Ru2PtAg (P3m1)

The starting structure is that of Pt (P6_3/mmc), with 1/2 of the Pt replaced by Ru and 1/4 of the Pt replaced by Ag in one ordered arrangement.

r2SCAN: meta-GGA DFT (VASP), gave the structure
PBEsol+SOC: plane-wave DFT (GPAW), at the r2SCAN geometry
MACE-MPA-0: machine-learned potential, relaxed for itself

Computing times, on virtual CPUs of a shared server
Method | k-points | One run
r2SCAN (VASP) | 13×13×1 | not given
r2SCAN (GPAW) | 13×13×1 | 4.6 min on 8 CPUs
PBEsol+SOC (GPAW) | 13×13×1 | 3 min on 8 CPUs
rSCAN (GPAW) | 13×13×1 | 9.9 min on 8 CPUs
MACE-MPA-0 | n/a | under 1 s on 1 CPU
One run is the wall time to compute the 12-atom cell from scratch, at fixed geometry with those k-points, plus any analysis of its bands, orbitals and charges, which differs between methods.

The density of states is a broadened average over interpolated bands, and can be 20% or more from the value at the Fermi level itself.

Property | Method and value
Formation energy (eV/atom) | r2SCAN gives 0.056, MACE-MPA-0 gives 0.090
Bulk modulus (GPa) | MACE-MPA-0 gives 215
Density of states within 0.4 eV of E_F (states/eV per atom) | r2SCAN gives 0.67, PBEsol+SOC gives 0.74

At 0 K, MACE-MPA-0 finds no imaginary vibration in a supercell of 48 atoms. In r2SCAN it is unstable against its elements.

data_Ru2PtAg
_symmetry_space_group_name_H-M 'P3m1'
_symmetry_Int_Tables_number 156
_cell_length_a 2.747
_cell_length_b 2.747
_cell_length_c 27.286
_cell_angle_alpha 90
_cell_angle_beta 90
_cell_angle_gamma 120
loop_
_atom_site_label
_atom_site_fract_x
_atom_site_fract_y
_atom_site_fract_z
Ru1 0.3333 0.6667 0.1212
Ru2 0 0 0.046
Ru3 0.3333 0.6667 0.4569
Ru4 0 0 0.382
Ru5 0 0 0.5321
Ru6 0.3333 0.6667 0.9711
Ag1 0.3333 0.6667 0.2934
Ag2 0 0 0.7039
Ag3 0 0 0.8823
Pt1 0 0 0.2037
Pt2 0.3333 0.6667 0.6145
Pt3 0.3333 0.6667 0.7929